Relaxed structures: Ti3NbSi8

The amount of As in Ti3NbSi8 was varied, by putting it in place of one Si atom (next to 2 Nb, 4 Si and 2 Ti) in cells of 48, 24 and 12 atoms. In each cell the atoms and the lattice relaxed.

As substituting for Si (next to 2 Nb, 4 Si and 2 Ti) in Ti3NbSi8 (Amm2), 3.12% As, relaxed in PBEsol (VASP):
48
Lattice="0 5.2893 6.7383 7.1581 -1.762 6.7374 7.1581 1.762 -6.7374" pbc="T T T"
Si 7.158 1.763 -3.434
Nb 7.158 3.525 -1.421
Si 5.338 1.761 -0.783
Si 8.978 1.761 -0.783
Si 3.588 1.761 0.835
Si 7.158 1.78 0.804
Si 10.728 1.761 0.835
Si 7.158 5.285 0.865
Ti 1.796 0 1.387
Ti 5.372 -0.001 1.396
Ti 8.944 -0.001 1.396
Ti 12.52 0 1.387
Ti 5.366 3.527 1.389
Ti 8.95 3.527 1.389
As 7.158 0 3.314
Si 1.808 1.759 3.349
Si 12.508 1.759 3.349
Si 7.158 3.524 3.306
Si 5.349 5.292 3.349
Si 8.967 5.292 3.349
Si 3.59 0 3.369
Si 10.726 0 3.369
Si 5.313 1.806 3.353
Si 9.003 1.806 3.353
Si 3.578 3.526 3.369
Si 10.738 3.526 3.369
Ti 3.581 1.762 5.344
Nb 7.158 1.772 5.319
Ti 10.735 1.762 5.344
Ti 3.571 5.291 5.34
Nb 7.158 5.289 5.313
Ti 10.746 5.291 5.34
Si 5.344 0.002 5.997
Si 8.972 0.002 5.997
Si 1.808 3.526 5.977
Si 5.339 3.53 5.958
Si 8.977 3.53 5.958
Si 12.508 3.526 5.977
Si 7.158 -0.002 7.608
Si 3.583 3.528 7.566
Si 7.158 3.514 7.551
Si 10.734 3.528 7.566
Ti 5.367 1.763 8.123
Ti 8.949 1.763 8.123
Si 7.158 1.767 10.044
Si 5.312 3.484 10.091
Si 9.004 3.484 10.091
Nb 7.158 3.523 12.059

As substituting for Si (next to 2 Nb, 4 Si and 2 Ti) in Ti3NbSi8 (Amm2), 6.25% As, relaxed in PBEsol (VASP):
24
Lattice="0 -1.767 -6.76 0 -7.0642 -0.001 -7.168 3.5321 0.0005" pbc="T T T"
Si 0 -7.081 -5.941
Si -3.579 -3.533 -5.923
Si 0 -3.516 -5.935
Si -3.589 -0.001 -5.922
Ti -5.368 -5.298 -5.368
Ti -1.782 -5.299 -5.36
Ti -5.386 -1.767 -5.359
Ti -1.8 -1.766 -5.367
Si -3.54 -5.298 -3.382
As 0 -5.298 -3.435
Si -5.318 -3.59 -3.394
Si -1.85 -3.476 -3.395
Si -3.628 -1.765 -3.382
Si 0 -1.766 -3.447
Si -1.85 -0.058 -3.394
Si -5.318 0.056 -3.394
Nb 0 -7.079 -1.426
Ti -3.588 -3.532 -1.405
Nb 0 -3.52 -1.431
Ti -3.58 0 -1.404
Si -1.824 -5.295 -0.76
Si -5.344 -1.763 -0.76
Si -1.818 -1.77 -0.772
Si -5.35 1.763 -0.771

As substituting for Si (next to 2 Nb, 4 Si and 2 Ti) in Ti3NbSi8 (Amm2), 12.5% As, relaxed in PBEsol (VASP):
12
Lattice="0 3.5511 0 0 -1.7755 -6.7848 -7.1984 0 0" pbc="T T T"
Si 0 0 -5.987
Si -3.599 0 -5.934
Ti -5.403 1.776 -5.381
Ti -1.795 1.776 -5.381
Si -5.301 0 -3.407
Si -1.897 0 -3.407
Si -3.599 1.776 -3.399
As 0 1.776 -3.448
Ti -3.599 0 -1.413
Nb 0 0 -1.435
Si -5.363 1.776 -0.759
Si -1.835 1.776 -0.759
